Computed properties of CdAg2TiS4 (I-4)

This crystal was modelled from MgAg2TiS4 (I-4) by replacing Mg by Cd.

r2SCAN: meta-GGA DFT (our DFT code), gave the structure
HSE06: hybrid DFT (our DFT code), at the r2SCAN geometry
PBEsol: plane-wave DFT (our DFT code), relaxed for itself
RS-DDH+SOC: dielectric-dependent hybrid DFT (our DFT code), at the r2SCAN geometry

Computing times, on virtual CPUs of a shared AMD EPYC server
Method | k-points | One run
r2SCAN (our DFT code) | 6×6×6 | 76 s on 1 CPU
PBEsol (our DFT code) | 6×6×6 | 42 s on 1 CPU
OFR2 (VASP) | 6×6×6 | not given
r2SCAN+D3(BJ)-ATM (our DFT code) | 6×6×6 | 66 s on 1 CPU
HSE06 (our DFT code) | 4×4×4 | 46 s on 2 CPUs
RS-DDH+SOC (our DFT code) | 4×4×4 | 3.4 min on 6 CPUs
One run is the wall time to compute the 8-atom cell from scratch, at fixed geometry with those k-points, plus any analysis of its bands, orbitals and charges, which differs between methods. One run of RS-DDH+SOC (our DFT code) leaves out the run for its permittivity.

The formation energy's elemental references include the S8 molecule. RS-DDH is a range-separated dielectric-dependent hybrid on PBE, with a quarter of exact exchange within the Thomas-Fermi range and a share 1/ε∞ beyond it. By the cell's electronic permittivity in r2SCAN, 1/ε∞ is 13.9%.

Property | Method and value
Band gap (eV) | r2SCAN gives 1.31, HSE06 gives 2.07, PBEsol gives 0.95, RS-DDH+SOC gives 2.05
Formation energy (eV/atom) | r2SCAN gives −0.811, PBEsol gives −0.645
Volume per atom (Å³) | r2SCAN gives 23.34, PBEsol gives 22.44
Mean static permittivity | r2SCAN gives 11.1, PBEsol gives 12.7
Bulk modulus (GPa) | PBEsol gives 66
Harmonic-mean electron mass (m_e) | r2SCAN gives 0.794, PBEsol gives 0.731

In r2SCAN the gap is indirect; the valence edge is mainly S p and Ag d; the conduction edge is mainly Ti d. The machine-learned potential MACE-MPA-0 disagrees on the bulk modulus, giving 46 GPa.

At 0 K, r2SCAN finds no imaginary vibration at the zone centre.

{"space_group": "I-4 (No. 82)", "abc_angstrom": [5.797, 5.797, 11.112], "angles": [90, 90, 90], "sites": [["Cd", "2b", 0, 0, 0.5], ["S", "8g", 0.2289, 0.2703, 0.3661], ["Ti", "2c", 0, 0.5, 0.25], ["Ag", "2a", 0, 0, 0], ["Ag", "2d", 0.5, 0, 0.25]]}

Ti has 4 S at 2.28 Å; Cd has 4 S at 2.54 Å; Ag has 4 S at 2.54 to 2.57 Å.